Relaxed structures: LiSc2Ni

In LiSc2Ni, a fraction x of the Li atoms was replaced by Zn. Every composition used one cell of 16 atoms with 4 of these sites, and the atoms and the lattice relaxed.

LiSc2Ni (P4/mmm), relaxed in r2SCAN (VASP):
{"group": "P4/mmm", "cell": {"a": 3.19, "c": 7.405}, "sites": [["Li", "1c", 0.5, 0.5, 0], ["Ni", "1d", 0.5, 0.5, 0.5], ["Sc", "2g", 0, 0, 0.2961]]}

LiSc2Ni (P4/mmm), relaxed in PBEsol (VASP):
{"group": "P4/mmm", "cell": {"a": 3.159, "c": 7.334}, "sites": [["Li", "1c", 0.5, 0.5, 0], ["Ni", "1d", 0.5, 0.5, 0.5], ["Sc", "2g", 0, 0, 0.296]]}

LiSc2Ni (P4/mmm), relaxed in GAM (VASP):
{"group": "P4/mmm", "cell": {"a": 3.258, "c": 7.079}, "sites": [["Li", "1c", 0.5, 0.5, 0], ["Ni", "1d", 0.5, 0.5, 0.5], ["Sc", "2g", 0, 0, 0.2767]]}

Li3ZnSc8Ni4 (I4/mmm), relaxed in PBEsol (VASP):
{"group": "I4/mmm", "cell": {"a": 6.35, "c": 13.844}, "sites": [["Li", "2b", 0, 0, 0.5], ["Li", "4c", 0, 0.5, 0], ["Ni", "4d", 0, 0.5, 0.25], ["Ni", "4e", 0, 0, 0.254], ["Sc", "16m", 0.2467, 0.2467, 0.1415], ["Zn", "2a", 0, 0, 0]]}

Li3ZnSc8Ni4 (I4/mmm), relaxed in GAM (VASP):
{"group": "I4/mmm", "cell": {"a": 6.573, "c": 13.629}, "sites": [["Li", "2b", 0, 0, 0.5], ["Li", "4c", 0, 0.5, 0], ["Ni", "4d", 0, 0.5, 0.25], ["Ni", "4e", 0, 0, 0.2465], ["Sc", "16m", 0.2494, 0.2494, 0.135], ["Zn", "2a", 0, 0, 0]]}

LiZnSc4Ni2 (P4/mmm), relaxed in r2SCAN (VASP):
{"group": "P4/mmm", "cell": {"a": 4.557, "c": 6.698}, "sites": [["Li", "1c", 0.5, 0.5, 0], ["Ni", "1b", 0, 0, 0.5], ["Ni", "1d", 0.5, 0.5, 0.5], ["Sc", "4i", 0, 0.5, 0.2724], ["Zn", "1a", 0, 0, 0]]}

LiZnSc4Ni2 (P4/mmm), relaxed in PBEsol (VASP):
{"group": "P4/mmm", "cell": {"a": 4.515, "c": 6.628}, "sites": [["Li", "1c", 0.5, 0.5, 0], ["Ni", "1b", 0, 0, 0.5], ["Ni", "1d", 0.5, 0.5, 0.5], ["Sc", "4i", 0, 0.5, 0.2722], ["Zn", "1a", 0, 0, 0]]}

LiZnSc4Ni2 (P4/mmm), relaxed in GAM (VASP):
{"group": "P4/mmm", "cell": {"a": 4.652, "c": 6.721}, "sites": [["Li", "1c", 0.5, 0.5, 0], ["Ni", "1b", 0, 0, 0.5], ["Ni", "1d", 0.5, 0.5, 0.5], ["Sc", "4i", 0, 0.5, 0.2665], ["Zn", "1a", 0, 0, 0]]}

LiZn3Sc8Ni4 (I4/mmm), relaxed in PBEsol (VASP):
{"group": "I4/mmm", "cell": {"a": 6.382, "c": 13.161}, "sites": [["Li", "2b", 0, 0, 0.5], ["Ni", "4d", 0, 0.5, 0.25], ["Ni", "4e", 0, 0, 0.2499], ["Sc", "16m", 0.249, 0.249, 0.1349], ["Zn", "2a", 0, 0, 0], ["Zn", "4c", 0, 0.5, 0]]}

LiZn3Sc8Ni4 (I4/mmm), relaxed in GAM (VASP):
{"group": "I4/mmm", "cell": {"a": 6.561, "c": 13.44}, "sites": [["Li", "2b", 0, 0, 0.5], ["Ni", "4d", 0, 0.5, 0.25], ["Ni", "4e", 0, 0, 0.245], ["Sc", "16m", 0.2491, 0.2491, 0.3666], ["Zn", "2a", 0, 0, 0], ["Zn", "4c", 0, 0.5, 0]]}

ZnSc2Ni (P4/mmm), relaxed in GAM (VASP):
{"group": "P4/mmm", "cell": {"a": 3.28, "c": 6.686}, "sites": [["Ni", "1d", 0.5, 0.5, 0.5], ["Sc", "2g", 0, 0, 0.2661], ["Zn", "1c", 0.5, 0.5, 0]]}
